Crystal record: TaNb5N6 (Pmm2)

The starting structure is that of NbN (P-6m2), with 1/6 of the Nb replaced by Ta in one ordered arrangement.

How was it computed?
The geometry is from PBEsol (GPAW, 850 eV cutoff) under symmetry constraints. Values from the machine-learned potential PET-OMat-S follow a separate relaxation.

Computing times, on virtual CPUs of a shared server
Method | k-points | One run
PBEsol (GPAW) | 9×3×5 | 3.9 min on 4 CPUs
PET-OMat-S | n/a | 1.6 s on 1 CPU
One run is the wall time to compute the 12-atom cell from scratch, at fixed geometry with those k-points, plus any analysis of its bands, orbitals and charges, which differs between methods.

Where are the atoms?
The crystal is orthorhombic (Pmm2). Its primitive cell in extended XYZ format, in Å:
12
Lattice="0 0 2.9318 8.5681 0 0 0 5.0675 0" pbc="T T T"
N 5.709 3.387 0
N 0 3.379 0
N 2.859 3.387 0
N 5.712 0.837 1.466
N 0 0.846 1.466
N 2.856 0.837 1.466
Nb 7.144 4.222 1.466
Nb 1.424 4.222 1.466
Nb 7.14 1.688 0
Nb 1.429 1.688 0
Nb 4.284 1.685 0
Ta 4.284 4.226 1.466

Ta has 6 N at 2.20 to 2.21 Å; Nb has 6 N at 2.21 to 2.22 Å.

What is known of its stability?
At 0 K, PET-OMat-S finds no imaginary vibration in a supercell of 48 atoms.

What does the calculation predict?
Formation energy (eV/atom): PBEsol gives −1.359, PET-OMat-S gives −1.158
Volume per atom (Å³): PBEsol gives 10.61, PET-OMat-S gives 11.09
Bulk modulus (GPa): PET-OMat-S gives 321

It has no band gap in PBEsol.